Crystal record: BaSc2HfO6 (R32)

BaSc2HfO6 was derived from BaSc2ZrO6 (R32; itself made from LaAlO3 by substitution) by replacing Zr by Hf.

Method
PBE: plane-wave DFT (Quantum ESPRESSO), gave the structure
HSEsol: hybrid DFT (our DFT code), at the PBE geometry
MACE-MPA-0: machine-learned potential, relaxed for itself

Computing times, on virtual CPUs of a shared Intel Xeon (Granite Rapids) server
Method | k-points | One run
PBE (Quantum ESPRESSO) | 6×6×6 | not given
r2SCAN (our DFT code) | 6×6×6 | 52 s on 1 CPU
HSEsol (our DFT code) | 3×3×3 | 62 s on 1 CPU
MACE-MPA-0 | n/a | under 1 s on 1 CPU
One run is the wall time to compute the 10-atom cell from scratch, at fixed geometry with those k-points, plus any analysis of its bands, orbitals and charges, which differs between methods.

A machine-learned potential finds that this structure, once disturbed, distorts and gains at least 149 meV per atom.

Structure
The crystal is trigonal (R32). Its primitive cell in fractional coordinates:
a, b, c = 5.79, 5.79, 5.79 Å; α, β, γ = 59.3°, 59.3°, 59.3°
O 0.6507 0 0.3493
O 0 0.3493 0.6507
O 0.3493 0.6507 0
O 0.9464 0.5 0.0536
O 0.0536 0.9464 0.5
O 0.5 0.0536 0.9464
Sc 0.7538 0.7538 0.7538
Sc 0.2462 0.2462 0.2462
Hf 0 0 0
Ba 0.5 0.5 0.5

Ba has 3 O at 2.56 Å; Hf has 3 O at 2.00 Å; Sc has 6 O at 2.03 to 2.24 Å.

Properties
Property | Method and value
Band gap (eV) | PBE gives 2.85, HSEsol gives 4.17
Formation energy (eV/atom) | PBE gives −3.174, MACE-MPA-0 gives −3.310
Volume per atom (Å³) | PBE gives 13.51, MACE-MPA-0 gives 13.49
Highest TO phonon at Γ (cm⁻¹) | MACE-MPA-0 gives 709

In PBE the gap is direct; the valence edge is mainly O p; the conduction edge is mainly Hf d and Hf s.

Stability
At 0 K, PBE+U+D3(BJ)-ATM in our DFT code finds it unstable, with imaginary vibration at the zone centre (down to 205i cm⁻¹).